Relaxed structures: LaC2

The outermost plane of C on both faces of a (001) film of LaC2 was replaced by B, Si or Ge. The film has 12 atoms in its cell. They relaxed, at the in-plane lattice that an earlier step gave it.

A (001) film of LaC2, about 13 Å thick, relaxed in PBE (VASP):
12
Lattice="3.9477 0 0 0 3.9477 0 0 0 24.1535" pbc="T T F"
C 0 0 6.535
La 1.974 1.974 7.251
C 0 0 7.826
C 1.974 1.974 9.755
La 0 0 10.444
C 1.974 1.974 11.056
C 0 0 13.098
La 1.974 1.974 13.709
C 0 0 14.399
C 1.974 1.974 16.327
La 0 0 16.903
C 1.974 1.974 17.618

A (001) film of LaC2, about 13 Å thick, with B for the outermost C, relaxed in PBE (VASP):
12
Lattice="3.9477 0 0 0 3.9477 0 0 0 24.096" pbc="T T F"
B 0 0 6.374
La 1.974 1.974 7.162
C 0 0 7.776
C 1.974 1.974 9.757
La 0 0 10.379
C 1.974 1.974 11.05
C 0 0 13.046
La 1.974 1.974 13.717
C 0 0 14.339
C 1.974 1.974 16.32
La 0 0 16.934
B 1.974 1.974 17.722

A (001) film of LaC2, about 13 Å thick, with Si for the outermost C, relaxed in PBE (VASP):
12
Lattice="3.9477 0 0 0 3.9477 0 0 0 24.096" pbc="T T F"
Si 0 0 5.804
La 1.974 1.974 7.339
C 0 0 7.593
C 1.974 1.974 9.853
La 0 0 10.296
C 1.974 1.974 11.146
C 0 0 12.95
La 1.974 1.974 13.801
C 0 0 14.243
C 1.974 1.974 16.503
La 0 0 16.757
Si 1.974 1.974 18.292

A (001) film of LaC2, about 13 Å thick, with Ge for the outermost C, relaxed in PBE (VASP):
12
Lattice="3.9477 0 0 0 3.9477 0 0 0 24.096" pbc="T T F"
Ge 0 0 5.673
La 1.974 1.974 7.352
C 0 0 7.578
C 1.974 1.974 9.865
La 0 0 10.286
C 1.974 1.974 11.157
C 0 0 12.939
La 1.974 1.974 13.81
C 0 0 14.231
C 1.974 1.974 16.518
La 0 0 16.744
Ge 1.974 1.974 18.423
